Relaxed structures from a DFT study of interstitial Ta in AlF3 (R-3c)

They can include metastable forms and reference structures, such as a clean host or a free molecule. Learned potentials proposed many of the starting structures, and made any amorphous part.

A periodic cell (Al16F48Ta, charge +2, net moment 1 μB), relaxed in HSE06:
65
Lattice="-4.884 -8.4593 0 -9.768 0 0 -4.884 -2.8198 -8.323" pbc="T T T"
Al -9.76 -11.265 -8.318
Al -14.645 -11.192 -8.296
Al -17.016 -7.072 -8.304
Al -12.253 -7.068 -8.305
F -8.77 -7.342 -7.384
F -11.74 -5.622 -7.363
F -8.761 -3.913 -7.373
F -14.104 -9.821 -7.33
F -16.083 -8.218 -7.337
F -13.704 -7.303 -7.323
F -9.393 -9.856 -7.24
F -11.248 -8.109 -7.174
F -6.855 -5.687 -7.162
F -13.601 -3.823 -7.238
F -6.274 -3.201 -7.242
F -11.16 -3.082 -7.155
Al -14.631 -8.451 -6.343
Al -9.702 -8.381 -6.299
Al -12.176 -4.286 -6.292
Al -7.387 -4.206 -6.29
F -8.144 -8.741 -5.409
F -13.27 -5.425 -5.368
F -7.845 -2.676 -5.4
F -15.519 -9.606 -5.272
F -13.188 -8.642 -5.268
F -15.203 -7.112 -5.28
F -10.09 -7.062 -5.191
F -8.35 -5.191 -5.184
F -10.851 -4.608 -5.171
F -10.666 -9.588 -5.062
F -5.87 -4.465 -5.069
F -12.738 -2.811 -5.062
Al -12.457 -9.8 -4.193
Al -16.881 -9.647 -4.195
Al -14.587 -5.908 -4.2
Al -9.761 -5.626 -4.135
Ta -4.869 -2.816 -4.09
F -3.796 -1.245 -3.354
F -4.171 -4.534 -3.28
F -6.746 -2.669 -3.325
F -6.689 -8.306 -3.171
F -13.61 -6.944 -3.185
F -8.963 -1.643 -3.179
F -11.794 -8.577 -3.068
F -8.676 -6.647 -3.138
F -11.187 -6.069 -3.143
F -6.216 -5.938 -3.083
F -9.424 -4.177 -3.136
F -11.283 -2.389 -3.075
Al -12.19 -7.081 -2.065
Al -7.294 -7.009 -2.059
Al -9.797 -2.796 -2.063
Al -4.857 -2.78 -1.573
F -8.357 -8.136 -1.11
F -12.63 -5.588 -1.116
F -8.289 -3.153 -1.106
F -13.207 -8.087 -0.99
F -5.909 -7.378 -0.985
F -10.779 -7.346 -1.002
F -7.754 -5.642 -1.009
F -10.735 -3.885 -1.009
F -10.166 -1.412 -0.989
F -5.842 -4.025 -0.929
F -3.297 -3.019 -0.924
F -5.47 -1.331 -0.918

A periodic cell (Al16F48Ta, charge +5), relaxed in r2SCAN:
65
Lattice="-4.884 -8.4593 0 -9.768 0 0 -4.884 -2.8198 -8.323" pbc="T T T"
Al -7.374 -7.086 -8.298
Al -19.317 -11.188 -8.135
Al -12.187 -7.133 -8.03
F -14.25 -9.864 -7.392
F -8.879 -7.431 -7.381
F -11.659 -5.649 -7.365
F -13.663 -4.095 -7.383
F -6.285 -3.151 -7.447
F -11.313 -3.139 -7.379
F -16.16 -8.164 -7.316
F -13.745 -7.303 -7.336
F -8.817 -3.93 -7.259
F -11.222 -8.3 -7.234
F -7.041 -5.683 -7.171
F -9.166 -9.911 -7.089
Al -14.75 -8.481 -6.315
Al -12.187 -4.237 -6.321
Al -7.281 -4.154 -6.324
Al -9.732 -8.482 -6.203
F -7.74 -2.672 -5.404
F -15.67 -9.624 -5.278
F -13.266 -8.661 -5.322
F -10.188 -7.01 -5.306
F -13.049 -5.403 -5.283
F -10.714 -4.479 -5.294
F -5.802 -4.529 -5.286
F -12.748 -2.874 -5.31
F -8.3 -8.664 -5.19
F -15.129 -7.042 -5.246
F -10.751 -9.514 -5.102
F -8.16 -4.975 -4.785
Al -17.163 -9.918 -4.364
Al -12.352 -9.74 -4.33
Al -14.482 -5.67 -4.332
Al -10.002 -5.678 -4.27
F -6.841 -8.493 -3.268
F -6.696 -3.04 -3.264
F -11.29 -6.009 -3.189
F -6.255 -5.902 -3.16
F -4.446 -4.222 -3.186
F -11.394 -2.509 -3.179
F -8.896 -1.761 -3.223
F -3.958 -1.704 -3.233
F -11.872 -8.577 -3.105
F -13.681 -6.744 -3.146
F -8.74 -6.319 -3.066
F -9.53 -4.156 -3.122
Ta -7.615 -4.694 -2.695
Al -12.234 -7.093 -2.089
Al -4.717 -2.823 -2.126
Al -10.009 -2.665 -2.14
Al -6.796 -8.339 -1.608
F -6.118 -4.104 -1.251
F -8.352 -3.279 -1.332
F -10.743 -7.467 -1.158
F -10.474 -1.167 -1.235
F -8.361 -8.359 -1.054
F -12.606 -5.644 -1.089
F -5.407 -1.559 -1.117
F -13.209 -8.19 -1.033
F -7.858 -5.595 -1.006
F -10.791 -3.71 -0.972
F -3.43 -3.142 -1.033
F -5.732 -7.239 -0.899
Al -4.979 -0.053 -0.006

A periodic cell (Al16F48Ta, atomic moments summing to 0.7 μB), relaxed in r2SCAN:
65
Lattice="-4.884 -8.4593 0 -9.768 0 0 -4.884 -2.8198 -8.323" pbc="T T T"
Al -9.776 -11.217 -8.308
Al -12.231 -7.015 -8.317
F -6.76 -5.626 -7.525
F -8.971 -4.051 -7.536
F -11.176 -8.133 -7.369
F -11.3 -3.122 -7.366
F -9.323 -9.859 -7.272
F -16.051 -8.114 -7.318
F -13.627 -7.445 -7.306
F -8.729 -7.39 -7.266
F -11.768 -5.633 -7.259
F -6.403 -3.033 -7.314
F -14.25 -9.943 -7.216
F -13.713 -3.881 -7.248
Al -7.481 -4.289 -6.688
Al -9.794 -8.479 -6.255
Al -12.237 -4.199 -6.259
Al -14.64 -8.465 -6.241
F -10.35 -7.112 -5.265
F -10.86 -9.568 -5.232
F -15.686 -9.469 -5.197
F -8.42 -8.834 -5.168
F -13.188 -8.695 -5.188
F -14.886 -7.056 -5.191
F -10.832 -4.479 -5.231
F -12.652 -2.79 -5.212
F -7.382 -6.413 -5.053
F -13.057 -5.35 -5.147
F -5.588 -4.571 -5.132
F -8.165 -2.617 -4.871
Al -9.85 -5.725 -4.303
Ta -7.622 -4.609 -4.251
Al -7.333 -9.849 -4.164
Al -12.262 -9.721 -4.085
Al -14.471 -5.69 -4.139
F -6.371 -2.546 -3.185
F -6.905 -8.473 -3.077
F -11.647 -8.39 -3.09
F -13.604 -6.794 -3.081
F -11.222 -5.904 -3.13
F -11.143 -2.418 -3.137
F -3.875 -1.784 -3.128
F -8.912 -6.948 -2.96
F -6.234 -5.97 -3.029
F -4.39 -4.281 -3.021
F -9.066 -3.907 -2.914
F -8.733 -1.428 -2.862
Al -7.39 -7.085 -2.052
Al -12.174 -7.018 -2.059
Al -4.893 -2.811 -2.093
Al -9.777 -2.648 -1.978
F -10.811 -3.902 -1.153
F -5.412 -1.315 -1.21
F -12.686 -5.636 -1.051
F -7.774 -5.58 -1.098
F -5.961 -3.82 -1.073
F -13.191 -8.099 -0.998
F -10.764 -7.251 -1.011
F -5.898 -7.334 -1.033
F -3.507 -3.142 -1.005
F -10.327 -1.326 -0.959
F -8.31 -8.129 -0.922
F -8.402 -2.996 -0.834
Al -9.864 -8.425 -0.061
Al -12.203 -4.265 -0.046

A periodic cell (Al16F48Ta, charge +4, atomic moments summing to 0.9 μB), relaxed in r2SCAN:
65
Lattice="-4.884 -8.4593 0 -9.768 0 0 -4.884 -2.8198 -8.323" pbc="T T T"
Al -19.478 -11.257 -8.262
Al -7.342 -7.088 -8.28
Al -9.807 -2.86 -8.284
Al -12.198 -7.074 -8.087
F -11.702 -5.601 -7.365
F -14.205 -9.868 -7.323
F -16.123 -8.158 -7.27
F -11.199 -8.201 -7.258
F -8.821 -7.392 -7.305
F -13.705 -7.35 -7.31
F -13.669 -3.996 -7.314
F -11.256 -3.108 -7.312
F -6.301 -3.096 -7.258
F -9.26 -9.906 -7.232
F -6.963 -5.673 -7.182
F -8.794 -3.912 -7.176
Al -14.713 -8.498 -6.262
Al -12.213 -4.183 -6.302
Al -7.269 -4.183 -6.298
Al -9.724 -8.524 -6.239
F -13.236 -8.753 -5.264
F -13.076 -5.365 -5.262
F -10.736 -4.536 -5.287
F -15.646 -9.601 -5.204
F -10.771 -9.559 -5.165
F -8.299 -8.736 -5.209
F -15.074 -7.06 -5.202
F -10.155 -7.086 -5.216
F -12.709 -2.845 -5.241
F -5.876 -4.583 -5.143
F -7.733 -2.858 -5.099
F -8.207 -5.149 -4.804
Al -17.135 -9.895 -4.268
Al -14.46 -5.686 -4.265
Al -9.967 -5.691 -4.255
Al -12.277 -9.759 -4.224
F -6.881 -8.506 -3.17
F -4.467 -4.233 -3.152
F -9.504 -4.142 -3.159
F -3.949 -1.685 -3.194
F -11.791 -8.514 -3.091
F -13.619 -6.737 -3.122
F -11.218 -6.007 -3.121
F -6.257 -6.018 -3.1
F -6.459 -2.667 -3.089
F -11.364 -2.511 -3.134
F -8.829 -1.773 -3.126
F -8.623 -6.437 -2.985
Ta -7.511 -4.466 -2.813
Al -4.733 -2.783 -2.097
Al -10.015 -2.638 -2.058
Al -7.275 -7.35 -1.976
Al -12.21 -7.09 -2.025
F -6.057 -4.043 -1.266
F -8.286 -3.279 -1.257
F -10.722 -7.44 -1.088
F -7.715 -5.616 -1.08
F -8.331 -8.264 -0.996
F -13.215 -8.166 -1.027
F -5.861 -7.339 -0.984
F -12.607 -5.649 -1.042
F -10.768 -3.823 -0.993
F -3.431 -3.173 -1.022
F -5.332 -1.512 -1.018
F -10.286 -1.31 -1.013

A periodic cell (Al16F48Ta, atomic moments summing to 0.7 μB), relaxed in r2SCAN:
65
Lattice="-4.884 -8.4593 0 -9.768 0 0 -4.884 -2.8198 -8.323" pbc="T T T"
Al -14.66 -11.245 -8.283
Al -16.999 -7.082 -8.261
F -13.588 -4.045 -7.469
F -8.778 -7.373 -7.384
F -11.655 -5.72 -7.37
F -14.178 -9.876 -7.272
F -16.097 -8.256 -7.313
F -11.191 -8.17 -7.289
F -13.667 -7.413 -7.324
F -8.71 -3.91 -7.314
F -6.26 -3.218 -7.252
F -9.32 -9.926 -7.227
F -11.173 -3.149 -7.184
F -6.793 -5.727 -7.12
Al -14.688 -8.493 -6.266
Al -9.704 -8.425 -6.266
Al -12.197 -4.401 -6.346
Al -7.321 -4.238 -6.231
F -13.239 -5.619 -5.457
F -8.18 -8.575 -5.361
F -12.879 -3.136 -5.391
F -10.864 -9.549 -5.298
F -7.826 -2.774 -5.292
F -15.639 -9.607 -5.195
F -13.261 -8.718 -5.243
F -15.21 -7.115 -5.239
F -10.19 -7.043 -5.237
F -8.328 -5.275 -5.193
F -10.821 -4.635 -5.198
F -5.832 -4.498 -5.146
Al -12.394 -9.816 -4.18
Al -14.599 -5.788 -4.237
Al -9.76 -5.662 -4.157
Ta -4.604 -2.457 -4.063
Al -7.242 -9.778 -4.022
F -4.045 -4.437 -3.446
F -9.711 -9.098 -3.279
F -6.632 -2.477 -3.185
F -8.919 -1.692 -3.165
F -11.973 -8.445 -3.14
F -6.742 -8.394 -3.059
F -13.681 -6.815 -3.129
F -8.681 -6.676 -3.148
F -11.184 -6.028 -3.127
F -6.243 -5.941 -3.104
F -9.325 -4.256 -3.114
F -11.146 -2.568 -3.096
Al -12.222 -7.044 -2.082
Al -7.301 -7.031 -2.07
Al -9.745 -2.85 -2.064
Al -4.728 -2.758 -1.644
F -8.358 -8.12 -1.051
F -12.619 -5.571 -1.099
F -7.766 -5.65 -1.052
F -8.27 -3.169 -1.073
F -10.215 -1.42 -1.056
F -13.23 -8.073 -1.016
F -10.807 -7.391 -1.011
F -5.911 -7.372 -0.963
F -5.804 -4.013 -1.012
F -10.68 -3.93 -0.959
F -3.244 -3.002 -0.789
F -5.446 -1.422 -0.806
Al -7.316 -4.292 -0.016
Al -9.749 -0.032 -0.007

A periodic cell (Al16F48Ta, charge -2, atomic moments summing to 0.7 μB), relaxed in r2SCAN:
65
Lattice="-4.884 -8.4593 0 -9.768 0 0 -4.884 -2.8198 -8.323" pbc="T T T"
F -9.367 -9.865 -7.534
F -8.86 -7.446 -7.356
F -11.775 -5.67 -7.365
F -11.288 -3.205 -7.355
F -16.159 -8.201 -7.345
F -13.656 -7.451 -7.328
F -7.033 -5.681 -7.286
F -13.7 -3.914 -7.319
F -8.875 -3.849 -7.281
F -14.353 -9.898 -7.221
F -11.253 -8.191 -7.249
F -6.347 -3.14 -7.247
Al -9.725 -8.575 -6.251
Al -14.753 -8.439 -6.292
Al -12.248 -4.336 -6.334
Al -7.443 -4.229 -6.313
F -13.265 -5.48 -5.39
F -11.148 -9.543 -5.259
F -15.095 -6.999 -5.311
F -10.849 -4.646 -5.255
F -5.976 -4.539 -5.286
F -12.675 -3.034 -5.273
F -7.95 -2.815 -5.282
F -15.84 -9.441 -5.24
F -13.436 -8.781 -5.155
F -7.652 -7.434 -5.227
F -10.253 -7.097 -5.224
F -8.458 -5.187 -5.222
Al -7.662 -8.961 -4.473
Ta -4.591 -2.204 -4.379
Al -14.695 -5.656 -4.251
Al -9.837 -5.684 -4.207
Al -7.623 -1.445 -4.151
F -4.352 -4.226 -3.493
F -6.469 -2.459 -3.32
F -11.958 -8.494 -3.161
F -13.735 -6.726 -3.172
F -11.275 -6.043 -3.162
F -6.342 -5.876 -3.163
F -6.776 -8.285 -3.059
F -8.801 -6.677 -3.145
F -9.435 -4.305 -3.117
F -8.986 -1.808 -3.143
F -11.356 -2.696 -2.916
Al -12.315 -7.085 -2.128
Al -7.353 -6.925 -2.083
Al -3.683 -1.965 -2.074
Al -9.889 -2.929 -2.04
F -13.319 -8.189 -1.147
F -10.931 -7.419 -1.052
F -12.69 -5.736 -1.058
F -7.845 -5.565 -1.106
F -5.919 -4.037 -1.06
F -3.513 -3.45 -1.139
F -8.378 -3.198 -1.079
F -5.155 -1.335 -1.096
F -8.548 -7.754 -1.026
F -5.995 -7.373 -1.02
F -10.08 -1.498 -0.992
F -2.581 -1.27 -1.011
F -10.767 -4.01 -0.905
Al -7.263 -4.255 -0.073
Al -0.076 -0.04 -0.067
Al -9.853 -8.419 -0.023
Al -2.53 -4.31 -0.005
